Monoclinic Fe3CoPd3 from first principles

This crystal was modelled from Fe3CoNi3 (Cm; itself made from Fe by substitution) by replacing Ni by Pd.

How was it computed?
VASP relaxed the cell in PBEsol, with PBE PAW potentials (Fe, Co, Pd), a 500 eV cutoff, Gaussian smearing of 0.1 eV. A copy was also relaxed with the machine-learned potential PET-OMat-S.

Computing times, on virtual CPUs of a shared server
Method | k-points | One run
PBEsol (VASP) | 11×11×6 | 2.5 min on 12 CPUs
PET-OMat-S | n/a | under 1 s on 1 CPU
One run is the wall time to compute the 7-atom cell from scratch, at fixed geometry with those k-points, plus any analysis of its bands, orbitals and charges, which differs between methods.

The density of states is a broadened average over interpolated bands, and can be 20% or more from the value at the Fermi level itself. The spins were started parallel, and another order may lie lower.

Where are the atoms?
The crystal is monoclinic (Cm). Its primitive cell in POSCAR format:
Fe3CoPd3
1.0
4.1935 -1.8496 0.0288
4.1935 1.8496 0.0288
-0.798 0 5.7799
Fe Co Pd
3 1 3
Direct
0.4278 0.4278 0.2795
0.8594 0.8594 0.5716
0.1392 0.1392 0.4209
0.0005 0.0005 0.0189
0.2888 0.2888 0.8542
0.7143 0.7143 0.1539
0.5699 0.5699 0.701

What is known of its stability?
At 0 K, PET-OMat-S finds no imaginary vibration in a supercell of 56 atoms. In PBEsol it is unstable against its elements.

What does the calculation predict?
Property | PBEsol | PET-OMat-S
Formation energy (eV/atom) | 0.037 | 0.005
Spin moment per atom (μB) | 1.59 | n/a
Volume per atom (Å³) | 12.82 | 13.44
Bulk modulus (GPa) | n/a | 139
Density of states at E_F (states/eV per atom) | 0.89 | n/a

It has no band gap in PBEsol, and the states at the Fermi level are mainly Fe d, Co d and Pd d.